Monoclinic Ga3Al5P5As3 from first principles

The starting structure is that of AlP (F-43m), with 3/8 of the Al replaced by Ga and 3/8 of the P replaced by As in one ordered arrangement.

How was it computed?
r2SCAN: meta-GGA DFT (our DFT code), gave the structure
PBEsol: plane-wave DFT (our DFT code), relaxed for itself

Computing times, on virtual CPUs of a shared AMD EPYC server
Method | k-points | One run
r2SCAN (our DFT code) | 6×4×6 | 3.2 min on 1 CPU
r2SCAN (VASP) | 6×4×6 | not given
PBEsol (our DFT code) | 6×4×6 | 1.9 min on 1 CPU
MS-B86bl (VASP) | 6×4×6 | not given
DD-RSH-CAM (VASP) | 3×2×3 | not given
HSE06 (our DFT code) | 3×2×3 | 70 s on 2 CPUs
HSE06 (VASP) | 3×2×3 | not given
One run is the wall time to compute the 16-atom cell from scratch, at fixed geometry with those k-points, plus any analysis of its bands, orbitals and charges, which differs between methods. One run of DD-RSH-CAM (VASP) leaves out the run for its permittivity. Semilocal runs correct the energies, forces and stresses of HSE06 (our DFT code) and HSE06 (VASP) for a coarse k-mesh, and a single run's time leaves them out.

The formation energy's elemental references include orthorhombic P. The hardness isn't simulated, but is estimated as 0.151 times the shear modulus, by Teter's empirical rule. In tests on known covalent crystals, that was typically within 20% of the measured hardness, and at times 50% off. It leaves out the hardening of real samples by alloying, dopants and other defects.

What does the calculation predict?
Method | Formation energy (eV/atom) | Bulk modulus (GPa) | Vickers hardness estimate (GPa) | Shear modulus (GPa)
r2SCAN | −0.620 | n/a | n/a | n/a
PBEsol | −0.461 | 80 | 6.8 | 45

The machine-learned potential SevenNet-0+D3(BJ) disagrees on the Vickers hardness estimate, giving 4.7 GPa.

What is known of its stability?
At 0 K, PBEsol finds no imaginary vibration at the zone centre.

Where are the atoms?
The crystal is monoclinic, Cm (No. 8), with a = 25.703 Å, b = 3.924 Å, c = 6.788 Å, β = 95.0°. Its sites are Al 2a (0.0019, 0, 0.007), 2a (0.8741, 0, 0.617), 2a (0.4991, 0, 0.494), 2a (0.1242, 0, 0.376), 2a (0.7474, 0, 0.256); P 2a (0.1576, 0, 0.716), 2a (0.7812, 0, 0.592), 2a (0.4060, 0, 0.469), 2a (0.0311, 0, 0.347), 2a (0.6548, 0, 0.221); Ga 2a (0.6286, 0, 0.875), 2a (0.2501, 0, 0.743), 2a (0.3748, 0, 0.131); As 2a (0.5331, 0, 0.842), 2a (0.2796, 0, 0.095), 2a (0.9066, 0, 0.967).